Relaxed structures: HfTi3Nb2N6

Hydrostatic pressure was applied to HfTi3Nb2N6. The atoms and the lattice relaxed at each pressure.

HfTi3Nb2N6 (P3m1), at 2 GPa, relaxed in PBEsol:
{"group": "P3m1", "cell": {"a": 3.037, "c": 15.026}, "sites": [["Hf", "1a", 0, 0, 0.0764], ["N", "1a", 0, 0, 0.3392], ["N", "1a", 0, 0, 0.8281], ["N", "1b", "1/3", "2/3", 0.5126], ["N", "1b", "1/3", "2/3", 0.988], ["N", "1c", "2/3", "1/3", 0.1634], ["N", "1c", "2/3", "1/3", 0.6694], ["Nb", "1b", "1/3", "2/3", 0.2504], ["Nb", "1c", "2/3", "1/3", 0.4269], ["Ti", "1a", 0, 0, 0.5893], ["Ti", "1b", "1/3", "2/3", 0.7504], ["Ti", "1c", "2/3", "1/3", 0.9061]]}

HfTi3Nb2N6 (P3m1), at 4 GPa, relaxed in PBEsol:
{"group": "P3m1", "cell": {"a": 3.031, "c": 14.996}, "sites": [["Hf", "1a", 0, 0, 0.0763], ["N", "1a", 0, 0, 0.3392], ["N", "1a", 0, 0, 0.8281], ["N", "1b", "1/3", "2/3", 0.5127], ["N", "1b", "1/3", "2/3", 0.9878], ["N", "1c", "2/3", "1/3", 0.1634], ["N", "1c", "2/3", "1/3", 0.6695], ["Nb", "1b", "1/3", "2/3", 0.2504], ["Nb", "1c", "2/3", "1/3", 0.4269], ["Ti", "1a", 0, 0, 0.5894], ["Ti", "1b", "1/3", "2/3", 0.7503], ["Ti", "1c", "2/3", "1/3", 0.9061]]}

HfTi3Nb2N6 (P3m1), at 6 GPa, relaxed in PBEsol:
{"group": "P3m1", "cell": {"a": 3.024, "c": 14.966}, "sites": [["Hf", "1a", 0, 0, 0.0762], ["N", "1a", 0, 0, 0.3392], ["N", "1a", 0, 0, 0.828], ["N", "1b", "1/3", "2/3", 0.5128], ["N", "1b", "1/3", "2/3", 0.9876], ["N", "1c", "2/3", "1/3", 0.1634], ["N", "1c", "2/3", "1/3", 0.6695], ["Nb", "1b", "1/3", "2/3", 0.2504], ["Nb", "1c", "2/3", "1/3", 0.427], ["Ti", "1a", 0, 0, 0.5895], ["Ti", "1b", "1/3", "2/3", 0.7503], ["Ti", "1c", "2/3", "1/3", 0.906]]}
